Relaxed structures: Sr2Au2Bi

In Sr2Au2Bi, a fraction x of the Bi atoms was replaced by Sb. Every composition used one cell of 10 atoms with 2 of these sites, and the atoms and the lattice relaxed.

Sr2Au2Bi (P4/mbm), relaxed in SOGGA (VASP):
{"group": "P4/mbm", "cell": {"a": 8.025, "c": 4.241}, "sites": [["Au", "4h", 0.1202, 0.3798, 0.5], ["Bi", "2b", 0, 0, 0.5], ["Sr", "4g", 0.1783, 0.6783, 0]]}

Sr2Au2Bi (P4/mbm), relaxed in r2SCAN+SOC (our DFT code):
{"group": "P4/mbm", "cell": {"a": 8.224, "c": 4.238}, "sites": [["Au", "4h", 0.1179, 0.3821, 0.5], ["Bi", "2b", 0, 0, 0.5], ["Sr", "4g", 0.1795, 0.6795, 0]]}

Sr2Au2Bi (P4/mbm), relaxed in LDA (SIESTA):
{"group": "P4/mbm", "cell": {"a": 8.004, "c": 4.209}, "sites": [["Au", "4h", 0.1205, 0.3795, 0.5], ["Bi", "2b", 0, 0, 0.5], ["Sr", "4g", 0.178, 0.678, 0]]}

Sr4Au4BiSb (P4/m), relaxed in PBEsol (our DFT code):
{"group": "P4/m", "cell": {"a": 7.947, "c": 4.304}, "sites": [["Au", "4k", 0.1229, 0.3796, 0.5], ["Bi", "1d", 0.5, 0.5, 0.5], ["Sb", "1b", 0, 0, 0.5], ["Sr", "4j", 0.1725, 0.6855, 0]]}

Sr4Au4BiSb (P4/m), relaxed in SOGGA (VASP):
{"group": "P4/m", "cell": {"a": 7.786, "c": 4.426}, "sites": [["Au", "4k", 0.1194, 0.3727, 0.5], ["Bi", "1d", 0.5, 0.5, 0.5], ["Sb", "1b", 0, 0, 0.5], ["Sr", "4j", 0.176, 0.6824, 0]]}

Sr4Au4BiSb (P4/m), relaxed in r2SCAN+SOC (our DFT code):
{"group": "P4/m", "cell": {"a": 8.073, "c": 4.324}, "sites": [["Au", "4k", 0.1197, 0.3807, 0.5], ["Bi", "1d", 0.5, 0.5, 0.5], ["Sb", "1b", 0, 0, 0.5], ["Sr", "4j", 0.1741, 0.6865, 0]]}

Sr4Au4BiSb (P4/m), relaxed in LDA (SIESTA):
{"group": "P4/m", "cell": {"a": 7.908, "c": 4.251}, "sites": [["Au", "4k", 0.1214, 0.3784, 0.5], ["Bi", "1d", 0.5, 0.5, 0.5], ["Sb", "1b", 0, 0, 0.5], ["Sr", "4j", 0.1741, 0.6832, 0]]}

Sr2Au2Sb (P4/mbm), relaxed in PBEsol (our DFT code):
{"group": "P4/mbm", "cell": {"a": 7.727, "c": 4.461}, "sites": [["Au", "4h", 0.1248, 0.3752, 0.5], ["Sb", "2b", 0, 0, 0.5], ["Sr", "4g", 0.1798, 0.6798, 0]]}

Sr2Au2Sb (P4/mbm), relaxed in SOGGA (VASP):
{"group": "P4/mbm", "cell": {"a": 7.671, "c": 4.471}, "sites": [["Au", "4h", 0.1251, 0.3749, 0.5], ["Sb", "2b", 0, 0, 0.5], ["Sr", "4g", 0.1795, 0.6795, 0]]}

Sr2Au2Sb (P4/mbm), relaxed in r2SCAN+SOC (our DFT code):
{"group": "P4/mbm", "cell": {"a": 7.841, "c": 4.479}, "sites": [["Au", "4h", 0.1225, 0.3775, 0.5], ["Sb", "2b", 0, 0, 0.5], ["Sr", "4g", 0.1811, 0.6811, 0]]}

Sr2Au2Sb (P4/mbm), relaxed in LDA (SIESTA):
{"group": "P4/mbm", "cell": {"a": 7.7, "c": 4.404}, "sites": [["Au", "4h", 0.124, 0.376, 0.5], ["Sb", "2b", 0, 0, 0.5], ["Sr", "4g", 0.1796, 0.6796, 0]]}
